Relaxed structures: Ag2CdGeSe2Te2

In Ag2CdGeSe2Te2, one Ag atom in 8 was replaced by Mg or Pb. All runs used one cell of 32 atoms, in which the atoms and the lattice relaxed.

Ag2CdGeSe2Te2 (C2), relaxed in PBEsol:
{"group": "C2", "cell": {"a": 13.504, "b": 6.097, "c": 6.098, "beta": 115.72}, "sites": [["Ag", "4c", 0.2488, 0.9868, 0.2795], ["Cd", "2a", 0, 0.5052, 0], ["Ge", "2b", 0, 0.0289, 0.5], ["Se", "4c", 0.1178, 0.2402, 0.3755], ["Te", "4c", 0.1312, 0.7745, 0.8528]]}

Ag2CdGeSe2Te2 (C2), relaxed in r2SCAN+SOC:
{"group": "C2", "cell": {"a": 13.757, "b": 6.138, "c": 6.112, "beta": 115.24}, "sites": [["Ag", "4c", 0.2491, 0.9879, 0.2817], ["Cd", "2a", 0, 0.5041, 0], ["Ge", "2b", 0, 0.0274, 0.5], ["Se", "4c", 0.1146, 0.2383, 0.3758], ["Te", "4c", 0.1289, 0.7766, 0.8504]]}

Ag2CdGeSe2Te2 (C2), relaxed in HSE06:
{"group": "C2", "cell": {"a": 13.848, "b": 6.135, "c": 6.116, "beta": 115.12}, "sites": [["Ag", "4c", 0.2498, 0.9964, 0.2791], ["Cd", "2a", 0, 0.495, 0], ["Ge", "2b", 0, 0.0225, 0.5], ["Se", "4c", 0.1143, 0.2365, 0.3817], ["Te", "4c", 0.1262, 0.7769, 0.8528]]}

Mg substituting for Ag in Ag2CdGeSe2Te2 (C2), 1 in 8, relaxed in r2SCAN:
32
Lattice="-2.6597 6.2025 5.5701 -2.6442 -6.1525 5.5221 13.7559 -0.0174 -0.0158" pbc="T T T"
Mg 2.679 0.03 1.579
Se 7.517 -1.596 2.095
Se 0.609 1.498 2.088
Ge 5.568 -2.908 2.7
Ge 12.426 0.106 2.753
Se 3.605 -1.538 3.415
Se 10.555 1.477 3.432
Ag 1.502 -3.064 3.95
Ag 8.467 -0.046 4.014
Ag 1.542 3.061 4.009
Te 6.38 -4.434 4.705
Te 6.398 1.669 4.746
Te -0.508 -1.371 4.771
Te -0.512 4.787 4.789
Cd 11.079 -3.071 5.463
Cd 4.208 0.025 5.548
Cd 4.29 6.148 5.547
Cd 11.06 3.046 5.555
Te 2.136 -4.455 6.289
Te 2.073 1.691 6.338
Te 8.951 4.787 6.33
Te 8.961 -1.397 6.383
Ag 6.895 -3.125 7.083
Ag 0.027 -0.004 7.116
Ag 6.916 3.054 7.083
Se 4.792 -1.62 7.614
Se -2.06 1.505 7.675
Ge 2.898 -2.922 8.333
Ge 9.765 0.199 8.318
Se 0.999 -1.589 8.983
Se 7.836 1.48 8.993
Ag 5.69 -0.019 9.498

Mg substituting for Ag in Ag2CdGeSe2Te2 (C2), 1 in 8, relaxed in PBEsol:
32
Lattice="-2.6478 6.1463 5.5302 -2.6398 -6.13 5.516 13.5416 -0.0089 -0.098" pbc="T T T"
Mg 2.623 0.012 1.56
Se 7.423 -1.586 2.033
Se 0.591 1.519 2.072
Ge 5.483 -2.902 2.672
Ge 12.2 0.123 2.662
Se 10.304 1.477 3.343
Se 3.525 -1.561 3.4
Ag 1.448 -3.055 3.916
Ag 8.298 -0.065 3.939
Ag 1.511 3.019 3.982
Te 6.264 -4.45 4.663
Te 6.29 1.642 4.676
Te -0.518 4.722 4.733
Te -0.512 -1.378 4.751
Cd 10.88 -3.054 5.363
Cd 10.861 3.039 5.436
Cd 4.136 0.021 5.507
Cd 4.168 6.103 5.479
Te 2.042 -4.438 6.218
Te 8.744 4.733 6.208
Te 8.762 -1.412 6.256
Te 1.986 1.656 6.275
Ag 6.763 -3.124 6.982
Ag 6.775 3.006 6.978
Ag -0.009 -0.029 7.061
Se 4.723 -1.616 7.538
Se -2.033 1.493 7.606
Ge 9.566 0.194 8.187
Ge 2.801 -2.905 8.264
Se 0.877 -1.58 8.922
Se 7.616 1.463 8.876
Ag 5.559 -0.053 9.415

Mg substituting for Ag in Ag2CdGeSe2Te2 (C2), 1 in 8, relaxed in HSE06:
32
Lattice="-2.6528 6.1799 5.5593 -2.6581 -6.1762 5.5527 13.8189 0.0058 0.0055" pbc="T T T"
Mg 2.702 0.011 1.579
Se 7.514 -1.584 2.129
Se 0.605 1.459 2.102
Ge 5.599 -2.926 2.737
Ge 12.491 0.104 2.777
Se 3.641 -1.564 3.418
Se 10.629 1.478 3.43
Ag 1.515 -3.08 3.985
Ag 1.556 3.069 4.009
Ag 8.504 -0.01 4.05
Te 6.357 -4.445 4.756
Te -0.52 -1.381 4.764
Te 6.403 1.678 4.77
Te -0.528 4.775 4.77
Cd 11.165 -3.1 5.516
Cd 4.297 6.11 5.545
Cd 4.251 -0.006 5.585
Cd 11.136 3.022 5.581
Te 2.132 -4.486 6.327
Te 2.11 1.695 6.347
Te 9.033 4.787 6.348
Te 9.05 -1.398 6.406
Ag 6.96 -3.096 7.112
Ag 0.061 -0.007 7.116
Ag 6.97 3.078 7.109
Se 4.811 -1.629 7.663
Se -2.078 1.459 7.689
Ge 9.825 0.173 8.349
Ge 2.917 -2.952 8.364
Se 1.01 -1.616 8.993
Se 7.912 1.463 9.009
Ag 5.735 -0.003 9.558

Pb substituting for Ag in Ag2CdGeSe2Te2 (C2), 1 in 8, relaxed in r2SCAN:
32
Lattice="-2.7216 6.2059 5.4259 -2.4945 -6.1866 5.5126 13.9922 -0.2504 0.2049" pbc="T T T"
Se 0.284 1.953 2.025
Pb 2.531 0.029 2.119
Se 7.686 -1.852 2.172
Ge 12.625 0.07 2.855
Se 4.016 -2.052 3.621
Se 10.697 1.299 3.583
Ag 1.564 -3.146 4.038
Ag 8.539 -0.184 4.006
Ag 1.529 2.959 4.203
Te -0.389 -1.229 4.584
Te 6.513 1.546 4.742
Te -0.467 4.878 4.809
Te 6.696 -4.813 4.867
Cd 11.308 -3.082 5.416
Cd -2.604 3.112 5.49
Cd 4.261 5.909 5.497
Cd 4.509 -0.279 5.61
Te 2.339 -4.632 6.302
Te 2.3 1.398 6.33
Te 9.172 -1.515 6.358
Te 9.213 4.629 6.355
Ag 0.094 -0.116 7.124
Ag 7.135 2.934 7.059
Ag 7.264 -3.345 7.159
Se -1.968 1.483 7.525
Se 5.097 -1.861 7.685
Ge 3.131 -3.095 8.325
Ge 3.181 2.899 8.304
Ge 10.059 -0.04 8.402
Se 1.151 -1.806 8.893
Se 8.119 1.351 8.937
Ag 6.088 -0.225 9.523

Pb substituting for Ag in Ag2CdGeSe2Te2 (C2), 1 in 8, relaxed in PBEsol:
32
Lattice="-2.7026 6.1797 5.3997 -2.4821 -6.1479 5.469 13.7241 -0.2468 0.1156" pbc="T T T"
Se 0.245 2.017 2.009
Se 7.587 -1.831 2.104
Pb 2.401 0.038 2.113
Ge 12.36 0.082 2.746
Se 10.418 1.295 3.498
Se 3.894 -2.029 3.557
Ag 8.312 -0.18 3.927
Ag 1.532 -3.146 3.993
Ag 1.504 2.914 4.132
Te -0.361 -1.232 4.55
Te 6.373 1.554 4.683
Te 6.555 -4.795 4.811
Te -0.432 4.857 4.753
Cd 11.067 -3.032 5.252
Cd -2.559 3.115 5.432
Cd 4.385 -0.264 5.507
Cd 4.126 5.907 5.454
Te 2.207 -4.612 6.231
Te 8.94 -1.502 6.235
Te 2.193 1.372 6.236
Te 8.998 4.588 6.227
Ag 7.098 -3.326 7.05
Ag 0.041 -0.125 7.045
Ag 6.984 2.911 6.964
Se -1.934 1.495 7.464
Se 5.006 -1.831 7.561
Ge 3.014 -3.042 8.221
Ge 3.084 2.888 8.204
Ge 9.828 -0.024 8.259
Se 1.026 -1.75 8.817
Se 7.867 1.332 8.82
Ag 5.877 -0.237 9.404

Pb substituting for Ag in Ag2CdGeSe2Te2 (C2), 1 in 8, relaxed in r2SCAN+SOC:
32
Lattice="-2.7186 6.1914 5.4171 -2.5039 -6.1951 5.5237 14.0066 -0.2363 0.2041" pbc="T T T"
Se 0.278 1.944 2.031
Pb 2.553 0.043 2.106
Se 7.691 -1.849 2.188
Ge 12.637 0.069 2.862
Se 4.02 -2.052 3.618
Se 10.705 1.304 3.58
Ag 1.567 -3.132 4.036
Ag 8.56 -0.183 4.019
Ag 1.528 2.978 4.193
Te -0.408 -1.248 4.601
Te 6.516 1.537 4.736
Te -0.485 4.868 4.811
Te 6.704 -4.818 4.878
Cd 11.312 -3.097 5.43
Cd -2.614 3.097 5.486
Cd 4.283 5.894 5.498
Cd 4.512 -0.288 5.606
Te 2.343 -4.634 6.294
Te 2.306 1.399 6.311
Te 9.216 4.619 6.348
Te 9.17 -1.521 6.371
Ag 0.109 -0.113 7.126
Ag 7.139 2.926 7.054
Ag 7.255 -3.349 7.173
Se -1.96 1.482 7.514
Se 5.095 -1.863 7.688
Ge 3.129 -3.103 8.33
Ge 3.188 2.88 8.303
Ge 10.087 -0.037 8.395
Se 1.148 -1.808 8.897
Se 8.13 1.333 8.922
Ag 6.105 -0.24 9.525

Pb substituting for Ag in Ag2CdGeSe2Te2 (C2), 1 in 8, relaxed in HSE06:
32
Lattice="-2.7218 6.1957 5.4428 -2.5271 -6.2037 5.5448 14.0619 -0.213 0.1977" pbc="T T T"
Pb 2.557 -0.005 2.014
Se 0.297 1.887 2.057
Se 7.708 -1.833 2.216
Ge 12.677 0.065 2.882
Se 4.034 -2.013 3.638
Se 10.744 1.305 3.582
Ag 1.582 -3.144 4.053
Ag 8.577 -0.165 4.087
Ag 1.566 3.035 4.185
Te -0.42 -1.264 4.616
Te -0.54 4.865 4.732
Te 6.515 1.561 4.766
Te 6.7 -4.779 4.879
Cd 11.393 -3.122 5.48
Cd -2.653 3.087 5.484
Cd 4.322 5.909 5.528
Cd 4.518 -0.262 5.657
Te 2.355 -4.641 6.328
Te 2.327 1.464 6.344
Te 9.244 -1.527 6.419
Te 9.258 4.635 6.391
Ag 0.129 -0.073 7.106
Ag 7.176 2.938 7.1
Ag 7.272 -3.325 7.196
Se -1.988 1.494 7.534
Se 5.082 -1.856 7.73
Ge 3.193 2.922 8.342
Ge 3.125 -3.107 8.365
Ge 10.13 -0.005 8.393
Se 1.177 -1.773 8.922
Se 8.178 1.318 8.977
Ag 6.099 -0.224 9.594
